Relaxed structures: Ta5Mn3

In Ta5Mn3, every Ta atom was replaced by Zr, Mo, Hf or W. Each began in the structure of Ta5Mn3, and the atoms and the lattice relaxed within its symmetry.

Ta5Mn3 (P4/mmm), relaxed in vdW-DF3-opt1 (Quantum ESPRESSO):
{"group": "P4/mmm", "cell": {"a": 3.065, "c": 12.716}, "sites": [["Mn", "1b", 0, 0, 0.5], ["Mn", "2h", 0.5, 0.5, 0.1188], ["Ta", "1a", 0, 0, 0], ["Ta", "2g", 0, 0, 0.2367], ["Ta", "2h", 0.5, 0.5, 0.3817]]}

Mo5Mn3 (P4/mmm), spin-polarized, relaxed in PBEsol (VASP):
{"group": "P4/mmm", "cell": {"a": 3.039, "c": 11.855}, "sites": [["Mn", "1b", 0, 0, 0.5], ["Mn", "2h", 0.5, 0.5, 0.1218], ["Mo", "1a", 0, 0, 0], ["Mo", "2g", 0, 0, 0.2433], ["Mo", "2h", 0.5, 0.5, 0.376]]}

Hf5Mn3 (P4/mmm), relaxed in PBEsol (VASP):
{"group": "P4/mmm", "cell": {"a": 3.153, "c": 13.397}, "sites": [["Hf", "1a", 0, 0, 0], ["Hf", "2g", 0, 0, 0.2262], ["Hf", "2h", 0.5, 0.5, 0.3881], ["Mn", "1b", 0, 0, 0.5], ["Mn", "2h", 0.5, 0.5, 0.1208]]}

Hf5Mn3 (P4/mmm), relaxed in vdW-DF3-opt1 (Quantum ESPRESSO):
{"group": "P4/mmm", "cell": {"a": 3.159, "c": 13.431}, "sites": [["Hf", "1a", 0, 0, 0], ["Hf", "2g", 0, 0, 0.2263], ["Hf", "2h", 0.5, 0.5, 0.388], ["Mn", "1b", 0, 0, 0.5], ["Mn", "2h", 0.5, 0.5, 0.1208]]}

W5Mn3 (P4/mmm), spin-polarized, relaxed in PBEsol (VASP):
{"group": "P4/mmm", "cell": {"a": 3.048, "c": 11.942}, "sites": [["Mn", "1b", 0, 0, 0.5], ["Mn", "2h", 0.5, 0.5, 0.1211], ["W", "1a", 0, 0, 0], ["W", "2g", 0, 0, 0.242], ["W", "2h", 0.5, 0.5, 0.3771]]}

Zr5Mn3 (P4/mmm), held on the lattice of Ta5Mn3, relaxed in r2SCAN (VASP):
{"group": "P4/mmm", "cell": {"a": 3.081, "c": 12.804}, "sites": [["Mn", "1b", 0, 0, 0.5], ["Mn", "2h", 0.5, 0.5, 0.1217], ["Zr", "1a", 0, 0, 0], ["Zr", "2g", 0, 0, 0.2317], ["Zr", "2h", 0.5, 0.5, 0.3848]]}

Zr5Mn3 (P4/mmm), held on the lattice of Ta5Mn3, relaxed in PBEsol (VASP):
{"group": "P4/mmm", "cell": {"a": 3.061, "c": 12.692}, "sites": [["Mn", "1b", 0, 0, 0.5], ["Mn", "2h", 0.5, 0.5, 0.122], ["Zr", "1a", 0, 0, 0], ["Zr", "2g", 0, 0, 0.233], ["Zr", "2h", 0.5, 0.5, 0.384]]}
